Relaxed structures: HfNbS4

Biaxial strain was applied to a sheet of HfNbS4 in its plane. Positive strain is tensile. Only the atoms relaxed in the strained cells.

A sheet of HfNbS4, relaxed in PBE (GPAW):
6
Lattice="3.4942 0 0 0 6.0897 0 0 0 16.031" pbc="T T F"
S 1.747 0.984 6.521
S 0 4.108 6.507
Nb 0 0 8.016
Hf 1.747 3.045 8.016
S 0 1.982 9.524
S 1.747 5.106 9.51

A sheet of HfNbS4, -2% biaxial strain in its plane, relaxed in PBE (GPAW):
6
Lattice="3.4244 0 0 0 5.9681 0 0 0 16.031" pbc="T T F"
S 1.712 0.964 6.492
S 0 4.025 6.477
Nb 0 0 8.016
Hf 1.712 2.984 8.016
S 1.712 5.004 9.539
S 0 1.943 9.554

A sheet of HfNbS4, -1% biaxial strain in its plane, relaxed in PBE (GPAW):
6
Lattice="3.4594 0 0 0 6.0289 0 0 0 16.031" pbc="T T F"
S 1.73 0.974 6.506
S 0 4.066 6.492
Nb 0 0 8.016
Hf 1.73 3.014 8.016
S 0 1.963 9.539
S 1.73 5.055 9.525

A sheet of HfNbS4, +1% biaxial strain in its plane, relaxed in PBE (GPAW):
6
Lattice="3.5293 0 0 0 6.1507 0 0 0 16.031" pbc="T T F"
S 1.765 0.993 6.536
S 0 4.149 6.522
Nb 0 0 8.016
Hf 1.765 3.075 8.016
S 0 2.002 9.509
S 1.765 5.157 9.495

A sheet of HfNbS4, +2% biaxial strain in its plane, relaxed in PBE (GPAW):
6
Lattice="3.5642 0 0 0 6.2116 0 0 0 16.031" pbc="T T F"
S 0 4.19 6.538
S 1.782 1.003 6.552
Nb 0 0 8.016
Hf 1.782 3.106 8.016
S 0 2.022 9.493
S 1.782 5.208 9.479
